Relaxed structures: Ba2MgCu3As4

One point defect at a time was put into Ba2MgCu3As4: Cu vacancy (4-fold site); Cu vacancy (5-fold site); As vacancy (site 2 of 3). The perfect cell has 30 atoms. Its lattice was held, and the atoms relaxed.

A neutral Cu vacancy (4-fold site) in Ba2MgCu3As4 (P-4m2), 30-atom cell, relaxed in r2SCAN:
{"group": "C222", "cell": {"a": 6.326, "b": 18.979, "c": 10.472}, "sites": [["As", "2c", 0, 0.5, 0.5], ["As", "2d", 0, 0, 0.5], ["As", "4h", 0, 0.167, 0.5], ["As", "4h", 0, 0.334, 0.5], ["As", "4k", 0.25, 0.25, 0.8611], ["As", "8l", 0.2346, 0.0881, 0.1424], ["Ba", "4k", 0.25, 0.25, 0.259], ["Ba", "8l", 0.2433, 0.4182, 0.7455], ["Cu", "4g", 0, 0.1686, 0], ["Cu", "4k", 0.25, 0.25, 0.6129], ["Cu", "8l", 0.2449, 0.0843, 0.3875], ["Mg", "2a", 0, 0, 0], ["Mg", "4g", 0, 0.3347, 0]]}

A neutral Cu vacancy (4-fold site) in Ba2MgCu3As4 (P-4m2), 30-atom cell, relaxed in PBEsol:
{"group": "C222", "cell": {"a": 6.254, "b": 18.761, "c": 10.33}, "sites": [["As", "2c", 0, 0.5, 0.5], ["As", "2d", 0, 0, 0.5], ["As", "4h", 0, 0.1671, 0.5], ["As", "4h", 0, 0.3338, 0.5], ["As", "4k", 0.25, 0.25, 0.8597], ["As", "8l", 0.2345, 0.0881, 0.1437], ["Ba", "4k", 0.25, 0.25, 0.2591], ["Ba", "8l", 0.2436, 0.4181, 0.7449], ["Cu", "4g", 0, 0.169, 0], ["Cu", "4k", 0.25, 0.25, 0.6152], ["Cu", "8l", 0.2455, 0.0842, 0.3859], ["Mg", "2a", 0, 0, 0], ["Mg", "4g", 0, 0.3348, 0]]}

A neutral Cu vacancy (5-fold site) in Ba2MgCu3As4 (P-4m2), 30-atom cell, relaxed in r2SCAN:
29
Lattice="4.4734 -4.4734 0 8.9469 4.4734 0 0 0 10.4725" pbc="T T T"
Mg 4.469 -4.465 0.031
Mg 8.952 -0.009 0.031
Cu 6.771 2.237 0.065
Cu 11.123 2.237 0.065
As 2.246 -0.002 1.467
As 6.701 0.002 1.467
As 11.184 0 1.494
Ba 4.495 -2.218 2.671
Ba 4.452 2.218 2.671
Ba 8.947 2.237 2.732
Cu 2.214 -0.028 4.054
Cu 6.733 0.028 4.054
Cu 11.184 0 4.061
As 4.435 -4.38 5.22
As 2.333 -2.28 5.221
As 6.71 -2.237 5.211
As 8.986 -0.093 5.22
As 4.473 0 5.214
As 6.614 2.28 5.221
Cu 4.523 -2.195 6.388
Cu 4.424 2.195 6.388
Ba 2.17 -0.078 7.728
Ba 6.777 0.078 7.728
Ba 11.184 0 7.75
As 4.493 -2.233 9.01
As 8.927 -2.241 9.01
As 8.947 2.237 9.166
Cu 6.71 -2.237 10.403
Mg 4.473 0 10.445

A neutral Cu vacancy (5-fold site) in Ba2MgCu3As4 (P-4m2), 30-atom cell, relaxed in PBEsol:
29
Lattice="4.422 -4.422 0 8.844 4.422 0 0 0 10.3305" pbc="T T T"
Mg 4.422 -4.408 0.022
Mg 8.844 -0.014 0.022
Cu 6.667 2.207 0.043
Cu 11.021 2.215 0.043
As 2.22 0.005 1.467
As 6.624 -0.005 1.467
As 11.055 0 1.479
Ba 4.433 -2.201 2.657
Ba 4.411 2.201 2.657
Ba 8.844 2.211 2.655
Cu 2.188 -0.025 3.99
Cu 6.656 0.025 3.99
Cu 11.055 0 3.98
As 6.633 -2.211 5.146
As 4.422 0 5.147
As 8.881 -0.033 5.161
As 13.229 0.033 5.161
As 11.089 2.172 5.161
As 6.599 2.25 5.161
Cu 4.448 -2.19 6.317
Cu 4.396 2.19 6.317
Ba 2.158 -0.062 7.626
Ba 6.686 0.062 7.626
Ba 11.055 0 7.654
As 4.436 -2.205 8.867
As 8.83 -2.217 8.867
As 8.844 2.211 8.996
Cu 6.633 -2.211 10.292
Mg 4.422 0 10.313

A neutral As vacancy (site 2 of 3) in Ba2MgCu3As4 (P-4m2), 30-atom cell, relaxed in r2SCAN:
{"group": "C222", "cell": {"a": 6.326, "b": 18.979, "c": 10.472}, "sites": [["As", "2c", 0, 0.5, 0.5], ["As", "4h", 0, 0.16, 0.5], ["As", "4h", 0, 0.3329, 0.5], ["As", "4k", 0.25, 0.25, 0.8603], ["As", "8l", 0.2496, 0.4174, 0.1399], ["Ba", "4k", 0.25, 0.25, 0.2612], ["Ba", "8l", 0.2458, 0.0831, 0.7367], ["Cu", "2b", 0, 0.5, 0], ["Cu", "4g", 0, 0.1677, 0], ["Cu", "4k", 0.25, 0.25, 0.6031], ["Cu", "8l", 0.2279, 0.4125, 0.3819], ["Mg", "2a", 0, 0, 0], ["Mg", "4g", 0, 0.3332, 0]]}

A neutral As vacancy (site 2 of 3) in Ba2MgCu3As4 (P-4m2), 30-atom cell, relaxed in PBEsol:
{"group": "C222", "cell": {"a": 6.254, "b": 18.761, "c": 10.33}, "sites": [["As", "2c", 0, 0.5, 0.5], ["As", "4h", 0, 0.1606, 0.5], ["As", "4h", 0, 0.3324, 0.5], ["As", "4k", 0.25, 0.25, 0.8581], ["As", "8l", 0.2497, 0.4173, 0.1417], ["Ba", "4k", 0.25, 0.25, 0.2616], ["Ba", "8l", 0.2465, 0.083, 0.7367], ["Cu", "2b", 0, 0.5, 0], ["Cu", "4g", 0, 0.1671, 0], ["Cu", "4k", 0.25, 0.25, 0.609], ["Cu", "8l", 0.2308, 0.4133, 0.3825], ["Mg", "2a", 0, 0, 0], ["Mg", "4g", 0, 0.3331, 0]]}
